ScVSi4 (F222)

The starting structure is that of TiSi2 (Fddd), with Ti replaced by equal parts of Sc and V in one ordered arrangement.

GPAW relaxed the cell in PBE, with GPAW's PBE PAW data sets, plane waves to 500 eV, Gaussian smearing of 0.1 eV. A copy was also relaxed with the machine-learned potential MACE-MPA-0.

Computing times, on virtual CPUs of a shared server
Method | k-points | One run
PBE (GPAW) | 10×10×10 | 91 s on 4 CPUs
MACE-MPA-0 | n/a | under 1 s on 1 CPU
One run is the wall time to compute the 6-atom cell from scratch, at fixed geometry with those k-points, plus any analysis of its bands, orbitals and charges, which differs between methods.

The density of states is a broadened average over interpolated bands, and can be 20% or more from the value at the Fermi level itself.

Formation energy (eV/atom): PBE gives −0.371, MACE-MPA-0 gives −0.372
Volume per atom (Å³): PBE gives 14.55, MACE-MPA-0 gives 14.24
Bulk modulus (GPa): MACE-MPA-0 gives 141
Density of states at E_F (states/eV per atom): PBE gives 0.44

It has no band gap in PBE, and the states at the Fermi level are mainly V d.

At 0 K, MACE-MPA-0 finds no imaginary vibration in a supercell of 48 atoms.

The crystal is orthorhombic (F222). Its primitive cell in fractional coordinates:
a, b, c = 6.003, 4.955, 4.821 Å; α, β, γ = 75.75°, 53.13°, 51.11°
Si 0.8383 0.1617 0.8383
Si 0.1617 0.8383 0.1617
Si 0.0906 0.4094 0.0906
Si 0.4094 0.0906 0.4094
Sc 0.75 0.75 0.75
V 0.5 0.5 0.5